Relaxed structures: FeSe2

Superlattices of FeSe2 and FeS2 were built with (001) interfaces. Each has n planes of Se and then n of S, and n was varied. Each stands free: its atoms and lattice relaxed, so the two kinds of layer share one in-plane lattice. The two pure crystals are given unstrained, in the same structure.

FeSeS (P2/m), 1 + 1 superlattice, relaxed in PBE (GPAW):
{"group": "P2/m", "cell": {"a": 4.666, "b": 3.505, "c": 5.621, "beta": 92.62}, "sites": [["Fe", "1a", 0, 0, 0], ["Fe", "1h", 0.5, 0.5, 0.5], ["S", "2m", 0.2175, 0, 0.3689], ["Se", "2n", 0.2826, 0.5, 0.8661]]}
